Relaxed structures: SnGe5Si8

One point defect at a time was put into SnGe5Si8: Si vacancy (site 4 of 8); Ge vacancy (next to 4 Si); Ge vacancy (next to 3 Ge and 1 Si). The perfect cell has 42 atoms. Its lattice was held, and the atoms relaxed.

A neutral Si vacancy (site 4 of 8) in SnGe5Si8 (Cm), 42-atom cell, spin-polarized, relaxed in r2SCAN:
41
Lattice="3.6308 0 -8.9801 8.6278 -5.9318 0.0019 -8.6278 -5.9318 -0.0019" pbc="T T T"
Si 0.928 -7.909 -8.303
Si 9.515 -5.901 -8.336
Si 0.887 -3.985 -8.338
Si 8.306 -7.909 -7.916
Si -0.391 -5.97 -7.881
Si 8.237 -3.916 -7.879
Ge 4.111 -9.913 -6.972
Ge 4.111 -5.905 -6.972
Ge 4.085 -1.977 -6.936
Ge 2.707 -7.909 -6.685
Ge 11.27 -5.933 -6.701
Ge 2.642 -3.953 -6.703
Si 7.328 -7.909 -5.774
Si -1.406 -5.985 -5.701
Si 7.222 -3.901 -5.699
Si 6.017 -5.941 -5.468
Si -2.611 -3.945 -5.47
Si -2.877 -7.909 -5.176
Si 1.77 -7.909 -4.468
Si 1.807 -3.95 -4.458
Si 1.807 -0.005 -4.458
Ge 0.423 -9.886 -4.109
Ge 0.423 -5.932 -4.109
Ge 0.443 -1.977 -4.089
Ge -4.704 -6.111 -3.26
Si 5.052 -5.921 -3.316
Si -3.575 -3.966 -3.317
Ge 3.924 -3.775 -3.258
Ge 3.707 -7.909 -3.069
Si -0.607 -9.89 -1.917
Si -0.607 -5.929 -1.917
Si -0.601 -1.977 -1.884
Si 6.711 -5.93 -1.611
Si -1.917 -3.957 -1.613
Si -1.862 -7.909 -1.537
Sn -5.759 -5.985 -0.814
Sn 2.869 -3.901 -0.812
Sn 2.761 -7.909 -0.652
Ge 1.184 -9.932 -0.329
Ge 1.184 -5.886 -0.329
Ge 1.19 -1.977 -0.297

A neutral Si vacancy (site 4 of 8) in SnGe5Si8 (Cm), 42-atom cell, spin-polarized, relaxed in PBEsol:
41
Lattice="3.6167 0 -8.9635 8.6038 -5.9279 0.0058 -8.6038 -5.9279 -0.0058" pbc="T T T"
Si 0.907 -7.904 -8.372
Si 9.484 -5.894 -8.313
Si 0.88 -3.986 -8.319
Si 8.282 -7.904 -7.898
Si -0.397 -5.971 -7.866
Si 8.207 -3.909 -7.86
Ge 4.098 -9.908 -6.954
Ge 4.098 -5.9 -6.954
Ge 4.119 -1.976 -6.868
Ge 2.669 -7.904 -6.711
Ge 11.241 -5.942 -6.663
Ge 2.637 -3.938 -6.669
Si 7.32 -7.904 -5.753
Si -1.398 -5.989 -5.685
Si 7.206 -3.891 -5.679
Si 6.011 -5.936 -5.453
Si -2.592 -3.944 -5.459
Si -2.865 -7.904 -5.02
Si 1.749 -7.904 -4.48
Si -6.766 -5.944 -4.414
Si 1.838 -3.935 -4.409
Ge 0.428 -9.893 -4.092
Ge 0.428 -5.914 -4.092
Ge 0.452 -1.976 -4.057
Ge -4.594 -6.193 -3.259
Si 5.036 -5.907 -3.307
Si -3.568 -3.973 -3.313
Ge 4.01 -3.687 -3.253
Ge 3.694 -7.904 -3.086
Si -0.66 -9.859 -1.934
Si -0.66 -5.949 -1.934
Si -0.6 -1.976 -1.861
Si -2.036 -7.904 -1.711
Si 6.689 -5.929 -1.601
Si -1.915 -3.951 -1.607
Sn -5.736 -5.968 -0.841
Sn 2.867 -3.912 -0.836
Sn 2.75 -7.904 -0.661
Ge 1.136 -9.917 -0.343
Ge 1.136 -5.891 -0.343
Ge 1.197 -1.976 -0.269

A neutral Ge vacancy (next to 4 Si) in SnGe5Si8 (Cm), 42-atom cell, relaxed in r2SCAN:
41
Lattice="3.6308 0 -8.9801 8.6278 -5.9318 0.0019 -8.6278 -5.9318 -0.0019" pbc="T T T"
Si 0.943 -7.908 -8.356
Si 0.943 -3.955 -8.356
Si 9.565 -5.932 -8.343
Si 8.292 -7.907 -7.935
Si 8.292 -3.956 -7.935
Si -0.207 -5.932 -7.606
Ge 4.03 -5.932 -7.069
Ge 4.228 -9.942 -6.877
Ge 4.228 -1.921 -6.877
Ge 2.691 -7.966 -6.703
Ge -5.919 -5.932 -6.659
Ge 2.691 -3.898 -6.703
Si 7.286 -7.894 -5.782
Si 7.286 -3.97 -5.782
Si 5.951 -5.932 -5.558
Si -2.424 -7.815 -5.383
Si -2.424 -4.049 -5.383
Si -0.426 -5.932 -4.984
Si 1.52 -7.776 -4.614
Si 1.52 -4.088 -4.614
Si 1.789 0 -4.429
Ge 0.416 -9.891 -4.131
Ge 0.416 -1.972 -4.131
Si 4.992 -5.932 -3.376
Si -3.619 -7.969 -3.35
Si -3.619 -3.895 -3.35
Ge 3.535 -7.849 -3.201
Ge 3.535 -4.014 -3.201
Ge -4.888 -5.932 -3.02
Si -0.738 -5.932 -2.274
Si -0.616 -9.892 -1.928
Si -0.616 -1.972 -1.928
Si -1.952 -7.92 -1.658
Si -1.952 -3.944 -1.658
Si 6.687 -5.932 -1.649
Sn 2.747 -7.878 -0.708
Sn 2.747 -3.986 -0.708
Sn -5.723 -5.932 -0.488
Ge 0.979 -5.932 -0.507
Ge 1.14 -9.912 -0.271
Ge 1.14 -1.951 -0.271

A neutral Ge vacancy (next to 4 Si) in SnGe5Si8 (Cm), 42-atom cell, relaxed in PBEsol:
41
Lattice="3.6167 0 -8.9635 8.6038 -5.9279 0.0058 -8.6038 -5.9279 -0.0058" pbc="T T T"
Si 0.932 -7.893 -8.342
Si 9.536 -5.928 -8.328
Si 0.932 -3.963 -8.342
Si 8.273 -7.905 -7.918
Si 8.273 -3.951 -7.918
Si -0.223 -5.928 -7.562
Ge 4.012 -5.928 -7.058
Ge 4.224 -9.938 -6.844
Ge 4.224 -1.918 -6.844
Ge 2.674 -7.962 -6.678
Ge 2.674 -3.894 -6.678
Ge -5.908 -5.928 -6.647
Si 7.266 -7.896 -5.771
Si 7.266 -3.96 -5.771
Si 5.938 -5.928 -5.556
Si -2.388 -7.782 -5.382
Si -2.388 -4.074 -5.382
Si -0.442 -5.928 -4.968
Si 1.486 -7.74 -4.595
Si 1.486 -4.116 -4.595
Si 1.779 0 -4.412
Ge 0.415 -9.876 -4.116
Ge 0.415 -1.98 -4.116
Si -3.605 -7.967 -3.36
Si 4.983 -5.928 -3.377
Si -3.605 -3.888 -3.36
Ge 3.52 -7.842 -3.211
Ge 3.52 -4.014 -3.211
Ge -4.864 -5.928 -3.021
Si -0.736 -5.928 -2.308
Si -0.625 -9.882 -1.92
Si -0.625 -1.974 -1.92
Si -1.951 -7.908 -1.659
Si -1.951 -3.948 -1.659
Si 6.664 -5.928 -1.645
Sn 2.746 -7.87 -0.71
Sn 2.746 -3.986 -0.71
Sn -5.697 -5.928 -0.487
Ge 0.963 -5.928 -0.521
Ge 1.134 -9.904 -0.263
Ge 1.134 -1.952 -0.263
